Relaxed structures: In3GaAl4N8

One point defect at a time was put into In3GaAl4N8: N vacancy (site 4 of 8); Ga interstitial; Li interstitial. The perfect cell has 48 atoms. Its lattice was held, and the atoms relaxed.

In3GaAl4N8 (P3m1), relaxed in r2SCAN+rVV10:
{"group": "P3m1", "cell": {"a": 3.265, "c": 21.378}, "sites": [["Al", "1a", 0, 0, 0.1393], ["Al", "1a", 0, 0, 0.3671], ["Al", "1c", "2/3", "1/3", 0.2531], ["Al", "1c", "2/3", "1/3", 0.4812], ["Ga", "1a", 0, 0, 0.8811], ["In", "1a", 0, 0, 0.6091], ["In", "1c", "2/3", "1/3", 0.0111], ["In", "1c", "2/3", "1/3", 0.7506], ["N", "1a", 0, 0, 0.0521], ["N", "1a", 0, 0, 0.2793], ["N", "1a", 0, 0, 0.5066], ["N", "1a", 0, 0, 0.7912], ["N", "1c", "2/3", "1/3", 0.1652], ["N", "1c", "2/3", "1/3", 0.3932], ["N", "1c", "2/3", "1/3", 0.6504], ["N", "1c", "2/3", "1/3", 0.9093]]}

A neutral N vacancy (site 4 of 8) in In3GaAl4N8 (P3m1), 48-atom cell, spin-polarized, relaxed in r2SCAN:
{"group": "P31m", "cell": {"a": 5.665, "c": 21.412}, "sites": [["Al", "1a", 0, 0, 0.5196], ["Al", "1a", 0, 0, 0.7465], ["Al", "2b", "1/3", "2/3", 0.5191], ["Al", "2b", "1/3", "2/3", 0.7466], ["Al", "3c", 0, 0.6664, 0.6329], ["Al", "3c", 0, 0.6669, 0.8601], ["Ga", "3c", 0, 0.6657, 0.1181], ["In", "1a", 0, 0, 0.2483], ["In", "1a", 0, 0, 0.9883], ["In", "2b", "1/3", "2/3", 0.2501], ["In", "2b", "1/3", "2/3", 0.9878], ["In", "3c", 0, 0.6965, 0.3913], ["N", "1a", 0, 0, 0.0905], ["N", "1a", 0, 0, 0.6074], ["N", "1a", 0, 0, 0.8344], ["N", "2b", "1/3", "2/3", 0.0898], ["N", "2b", "1/3", "2/3", 0.3528], ["N", "2b", "1/3", "2/3", 0.6072], ["N", "2b", "1/3", "2/3", 0.8345], ["N", "3c", 0, 0.6636, 0.2083], ["N", "3c", 0, 0.6654, 0.4943], ["N", "3c", 0, 0.6666, 0.7208], ["N", "3c", 0, 0.6671, 0.9474]]}

A neutral N vacancy (site 4 of 8) in In3GaAl4N8 (P3m1), 48-atom cell, spin-polarized, relaxed in PBEsol:
{"group": "P31m", "cell": {"a": 5.666, "c": 21.385}, "sites": [["Al", "1a", 0, 0, 0.5189], ["Al", "1a", 0, 0, 0.7463], ["Al", "2b", "1/3", "2/3", 0.5183], ["Al", "2b", "1/3", "2/3", 0.7464], ["Al", "3c", 0, 0.6664, 0.6324], ["Al", "3c", 0, 0.6668, 0.8601], ["Ga", "3c", 0, 0.6659, 0.1184], ["In", "1a", 0, 0, 0.2486], ["In", "1a", 0, 0, 0.9887], ["In", "2b", "1/3", "2/3", 0.2508], ["In", "2b", "1/3", "2/3", 0.9883], ["In", "3c", 0, 0.6972, 0.3908], ["N", "1a", 0, 0, 0.0908], ["N", "1a", 0, 0, 0.6071], ["N", "1a", 0, 0, 0.8346], ["N", "2b", "1/3", "2/3", 0.0903], ["N", "2b", "1/3", "2/3", 0.3528], ["N", "2b", "1/3", "2/3", 0.6068], ["N", "2b", "1/3", "2/3", 0.8347], ["N", "3c", 0, 0.6638, 0.2089], ["N", "3c", 0, 0.6657, 0.4938], ["N", "3c", 0, 0.6665, 0.7207], ["N", "3c", 0, 0.6671, 0.9479]]}

A neutral N vacancy (site 4 of 8) in In3GaAl4N8 (P3m1), 48-atom cell, spin-polarized, relaxed in r2SCAN+rVV10:
{"group": "P31m", "cell": {"a": 5.655, "c": 21.378}, "sites": [["Al", "1a", 0, 0, 0.5193], ["Al", "1a", 0, 0, 0.7465], ["Al", "2b", "1/3", "2/3", 0.5188], ["Al", "2b", "1/3", "2/3", 0.7466], ["Al", "3c", 0, 0.6664, 0.6328], ["Al", "3c", 0, 0.6668, 0.8602], ["Ga", "3c", 0, 0.666, 0.1182], ["In", "1a", 0, 0, 0.249], ["In", "1a", 0, 0, 0.9886], ["In", "2b", "1/3", "2/3", 0.2501], ["In", "2b", "1/3", "2/3", 0.9882], ["In", "3c", 0, 0.6971, 0.391], ["N", "1a", 0, 0, 0.0906], ["N", "1a", 0, 0, 0.6072], ["N", "1a", 0, 0, 0.8345], ["N", "2b", "1/3", "2/3", 0.0901], ["N", "2b", "1/3", "2/3", 0.3527], ["N", "2b", "1/3", "2/3", 0.607], ["N", "2b", "1/3", "2/3", 0.8346], ["N", "3c", 0, 0.6642, 0.2084], ["N", "3c", 0, 0.6654, 0.494], ["N", "3c", 0, 0.6666, 0.7207], ["N", "3c", 0, 0.667, 0.9475]]}

A neutral Ga interstitial in In3GaAl4N8 (P3m1), 48-atom cell, relaxed in r2SCAN:
49
Lattice="4.9065 2.8327 0 -4.9065 2.8327 0 0 0 21.4116" pbc="T T T"
N -3.219 3.747 1.759
N -1.604 0.935 1.882
N 0.024 3.754 1.882
Ga -4.825 2.842 2.376
Ga -1.637 2.834 2.443
Ga 1.668 2.758 2.376
N 1.678 2.651 4.273
N -4.728 2.886 4.273
N -1.628 2.828 4.407
In 3.306 3.665 4.961
In 0.114 3.803 4.961
In -3.198 3.735 5.425
N 3.581 3.377 7.042
N 0.501 3.709 7.042
Ga -0.298 2.06 7.408
N 1.407 1.076 7.668
In 2.017 3.074 8.461
In -0.019 5.215 8.461
In -1.956 3.018 8.975
N 1.53 2.899 10.729
N 4.797 2.891 10.729
N -1.803 2.929 11.099
Al 3.153 3.813 11.319
Al -0.09 3.862 11.319
Al 1.455 1.048 11.363
N 1.467 1.042 13.215
N 3.166 3.795 13.183
N -0.068 3.859 13.183
Al -1.748 2.898 13.605
Al 1.527 2.901 13.72
Al 4.793 2.893 13.72
N -1.727 2.886 15.498
N 1.546 2.889 15.571
N 4.813 2.882 15.571
Al -1.724 1.006 16.048
Al 1.556 0.99 16.05
Al -0.098 3.822 16.048
N -1.704 0.992 17.908
N 1.573 0.981 17.919
N -0.076 3.813 17.908
Al -1.693 2.866 18.418
Al 1.569 2.881 18.406
Al 4.832 2.866 18.406
N -1.655 2.844 20.266
N 4.846 2.845 20.266
N 1.594 2.879 20.266
In 1.6 0.965 21.024
In -1.675 0.97 21.119
In -0.043 3.798 21.119

A neutral Ga interstitial in In3GaAl4N8 (P3m1), 48-atom cell, relaxed in PBEsol:
49
Lattice="4.9073 2.8332 0 -4.9073 2.8332 0 0 0 21.3846" pbc="T T T"
N -3.217 3.746 1.761
N -1.603 0.934 1.884
N 0.025 3.754 1.884
Ga -4.825 2.841 2.373
Ga -1.635 2.833 2.443
Ga 1.67 2.758 2.373
N 1.68 2.649 4.274
N -4.726 2.887 4.274
N -1.625 2.827 4.411
In 3.308 3.662 4.96
In 0.118 3.804 4.96
In -3.196 3.734 5.426
N 3.569 3.378 7.043
N 0.495 3.72 7.043
Ga -0.303 2.064 7.387
N 1.406 1.077 7.649
In 2.007 3.073 8.458
In -0.022 5.225 8.458
In -1.956 3.018 8.962
N 1.528 2.899 10.704
N 4.796 2.894 10.704
N -1.804 2.93 11.093
Al 1.451 1.051 11.34
Al 3.153 3.813 11.292
Al -0.09 3.863 11.292
N 1.465 1.043 13.197
N 3.166 3.794 13.162
N -0.067 3.861 13.162
Al -1.75 2.899 13.571
Al 1.527 2.903 13.696
Al 4.792 2.893 13.696
N -1.727 2.886 15.472
N 1.547 2.889 15.553
N 4.814 2.882 15.553
Al -1.724 1.008 16.022
Al 1.557 0.99 16.023
Al -0.099 3.822 16.022
N -1.703 0.992 17.888
N 1.575 0.98 17.898
N -0.075 3.813 17.888
Al -1.692 2.866 18.394
Al 1.57 2.88 18.38
Al 4.834 2.866 18.38
N -1.652 2.843 20.248
N 4.85 2.844 20.247
N 1.598 2.878 20.247
In 1.603 0.963 21.002
In -1.673 0.969 21.097
In -0.039 3.798 21.097

A neutral Ga interstitial in In3GaAl4N8 (P3m1), 48-atom cell, relaxed in r2SCAN+rVV10:
49
Lattice="4.8972 2.8274 0 -4.8972 2.8274 0 0 0 21.3777" pbc="T T T"
N -3.212 3.739 1.756
N -1.601 0.934 1.885
N 0.023 3.747 1.885
Ga -4.815 2.838 2.374
Ga -1.635 2.829 2.444
Ga 1.665 2.751 2.374
N 1.674 2.639 4.268
N -4.713 2.885 4.268
N -1.625 2.823 4.404
In 3.299 3.656 4.95
In 0.116 3.798 4.95
In -3.189 3.726 5.429
N 3.579 3.361 7.027
N 0.511 3.702 7.027
Ga -0.295 2.055 7.388
N 1.408 1.072 7.66
In 2.017 3.067 8.448
In -0.015 5.201 8.448
In -1.946 3.008 8.956
N 1.526 2.894 10.704
N 4.786 2.887 10.704
N -1.801 2.925 11.076
Al 1.45 1.048 11.338
Al 3.146 3.806 11.295
Al -0.091 3.855 11.295
N 1.463 1.04 13.189
N 3.159 3.788 13.158
N -0.069 3.853 13.158
Al -1.747 2.894 13.58
Al 1.523 2.896 13.695
Al 4.783 2.888 13.695
N -1.726 2.881 15.472
N 1.542 2.884 15.546
N 4.803 2.877 15.546
Al -1.722 1.005 16.022
Al 1.551 0.989 16.025
Al -0.099 3.816 16.022
N -1.703 0.991 17.881
N 1.568 0.98 17.894
N -0.077 3.807 17.881
Al -1.69 2.861 18.391
Al 1.565 2.877 18.379
Al 4.82 2.861 18.379
N -1.652 2.839 20.236
N 4.834 2.84 20.237
N 1.59 2.876 20.237
In 1.595 0.964 20.992
In -1.674 0.97 21.094
In -0.044 3.792 21.094

A neutral Li interstitial in In3GaAl4N8 (P3m1), 48-atom cell, spin-polarized, relaxed in r2SCAN:
{"group": "P31m", "cell": {"a": 5.665, "c": 21.412}, "sites": [["Al", "3c", 0, 0.332, 0.6358], ["Al", "3c", 0, 0.3333, 0.8608], ["Al", "3c", 0, 0.649, 0.5233], ["Al", "3c", 0, 0.6665, 0.7484], ["Ga", "3c", 0, 0.3335, 0.1158], ["In", "3c", 0, 0.3449, 0.3858], ["In", "3c", 0, 0.6667, 0.9874], ["In", "3c", 0, 0.6673, 0.2451], ["Li", "1a", 0, 0, 0.4629], ["N", "3c", 0, 0.3219, 0.4962], ["N", "3c", 0, 0.3326, 0.7226], ["N", "3c", 0, 0.3333, 0.9471], ["N", "3c", 0, 0.3338, 0.2052], ["N", "3c", 0, 0.6635, 0.6101], ["N", "3c", 0, 0.6665, 0.8353], ["N", "3c", 0, 0.6668, 0.0882], ["N", "3c", 0, 0.6748, 0.3458]]}

A neutral Li interstitial in In3GaAl4N8 (P3m1), 48-atom cell, spin-polarized, relaxed in PBEsol:
{"group": "P31m", "cell": {"a": 5.666, "c": 21.385}, "sites": [["Al", "3c", 0, 0.3318, 0.6353], ["Al", "3c", 0, 0.3333, 0.8609], ["Al", "3c", 0, 0.6486, 0.5227], ["Al", "3c", 0, 0.6665, 0.7482], ["Ga", "3c", 0, 0.3335, 0.116], ["In", "3c", 0, 0.346, 0.3859], ["In", "3c", 0, 0.6667, 0.9878], ["In", "3c", 0, 0.6674, 0.2454], ["Li", "1a", 0, 0, 0.4617], ["N", "3c", 0, 0.3216, 0.4956], ["N", "3c", 0, 0.3325, 0.7226], ["N", "3c", 0, 0.3333, 0.9476], ["N", "3c", 0, 0.3339, 0.2057], ["N", "3c", 0, 0.6636, 0.6098], ["N", "3c", 0, 0.6665, 0.8355], ["N", "3c", 0, 0.6668, 0.0885], ["N", "3c", 0, 0.6759, 0.346]]}

A neutral Li interstitial in In3GaAl4N8 (P3m1), 48-atom cell, spin-polarized, relaxed in r2SCAN+rVV10:
{"group": "P31m", "cell": {"a": 5.655, "c": 21.378}, "sites": [["Al", "3c", 0, 0.3319, 0.6357], ["Al", "3c", 0, 0.3333, 0.8609], ["Al", "3c", 0, 0.649, 0.5231], ["Al", "3c", 0, 0.6665, 0.7484], ["Ga", "3c", 0, 0.3335, 0.1159], ["In", "3c", 0, 0.3455, 0.3859], ["In", "3c", 0, 0.6667, 0.9877], ["In", "3c", 0, 0.6674, 0.2452], ["Li", "1a", 0, 0, 0.4624], ["N", "3c", 0, 0.3219, 0.496], ["N", "3c", 0, 0.3326, 0.7226], ["N", "3c", 0, 0.3333, 0.9472], ["N", "3c", 0, 0.3339, 0.2052], ["N", "3c", 0, 0.6635, 0.6099], ["N", "3c", 0, 0.6665, 0.8354], ["N", "3c", 0, 0.6668, 0.0883], ["N", "3c", 0, 0.6754, 0.3458]]}
